Computed properties of Zn4Cu2Ga (I4/mmm)

This crystal was derived from Au4Cu2Ga (I4/mmm) by replacing Au by Zn.

The geometry is from r2SCAN (our DFT code, 500 eV cutoff) under symmetry constraints. Values from PBEsol (our DFT code) and the machine-learned potential PET-OMat-S follow a separate relaxation.

Computing times, on virtual CPUs of a shared AMD EPYC server
Method | k-points | One run
r2SCAN (our DFT code) | 8×8×8 | 42 s on 1 CPU
r2SCAN (VASP) | 8×8×8 | not given
PBEsol (our DFT code) | 8×8×8 | 27 s on 1 CPU
r2SCAN-L (VASP) | 8×8×8 | not given
HSE06 (our DFT code) | 7×7×7 | 35 s on 6 CPUs
HSEsol (our DFT code) | 7×7×7 | 32 s on 6 CPUs
PET-OMat-S | n/a | under 1 s on 1 CPU
One run is the wall time to compute the 7-atom cell from scratch, at fixed geometry with those k-points, plus any analysis of its bands, orbitals and charges, which differs between methods.

The cell's proportions changed by 22% as it relaxed. A machine-learned potential finds that this structure, once disturbed, distorts and gains at least 59 meV per atom. The density of states is a broadened average over interpolated bands, and can be 20% or more from the value at the Fermi level itself.

data_Zn4Cu2Ga
_symmetry_space_group_name_H-M 'I4/mmm'
_symmetry_Int_Tables_number 139
_cell_length_a 5.986
_cell_length_b 5.986
_cell_length_c 5.654
_cell_angle_alpha 90
_cell_angle_beta 90
_cell_angle_gamma 90
loop_
_atom_site_label
_atom_site_fract_x
_atom_site_fract_y
_atom_site_fract_z
Cu1 0 0.5 0
Ga1 0 0 0
Zn1 0.25 0.25 0.25

Property | r2SCAN | PBEsol | PET-OMat-S
Formation energy (eV/atom) | 0.043 | 0.046 | 0.034
Volume per atom (Å³) | 14.47 | 14.32 | 15.33
Bulk modulus (GPa) | n/a | n/a | 76
Density of states at E_F (states/eV per atom) | 0.25 | 0.27 | n/a
Highest phonon at Γ (cm⁻¹) | n/a | 258 | 237

It has no band gap in r2SCAN. It has none in HSE06 or HSEsol either.

At 0 K, PBEsol finds it unstable, with imaginary vibration at the zone centre (down to 57i cm⁻¹). In r2SCAN it is unstable against its elements.